Computed properties of TaNbMo3Mn (R3m)

TaNbMo3Mn was derived from TaNbV3Mn (R3m; itself made from Ta2V3Mn by substitution) by replacing V by Mo.

The geometry is from PBE (VASP, 500 eV cutoff) under symmetry constraints. Single-point runs followed with LDA (GPAW). Values from the machine-learned potential MACE-MPA-0 follow a separate relaxation.

Computing times, on virtual CPUs of a shared server
Method | k-points | One run
PBE (VASP) | 10×10×10 | not given
LDA (GPAW) | 10×10×10 | 3.6 min on 8 CPUs
MACE-MPA-0 | n/a | under 1 s on 1 CPU
One run is the wall time to compute the 6-atom cell from scratch, at fixed geometry with those k-points, plus any analysis of its bands, orbitals and charges, which differs between methods.

The density of states is a broadened average over interpolated bands, and can be 20% or more from the value at the Fermi level itself. The formation energy's elemental references include antiferromagnetic fcc Mn. The spins were started parallel, and another order may lie lower.

Property | PBE | MACE-MPA-0 | LDA
Formation energy (eV/atom) | 0.028 | −0.008 | n/a
Spin moment per atom (μB) | 0.31 | n/a | 0.15
Volume per atom (Å³) | 16.31 | 15.87 | n/a
Bulk modulus (GPa) | n/a | 191 | n/a
Density of states at E_F (states/eV per atom) | 1.09 | n/a | 1.31

It has no band gap in PBE, and the states at the Fermi level are mainly Mo d and Mn d.

At 0 K, MACE-MPA-0 finds no imaginary vibration in a supercell of 48 atoms. In PBE it is unstable against its elements.

The crystal is trigonal (R3m). Its primitive cell in extended XYZ format, in Å:
6
Lattice="2.5863 1.4932 4.223 -2.5863 1.4932 4.223 0 -2.9864 4.223" pbc="T T T"
Mo 1.293 -0.747 10.557
Mo -1.293 -0.747 10.557
Mo 0 1.493 10.557
Mn 0 0 12.665
Nb 0 0 4.743
Ta 0 0 7.932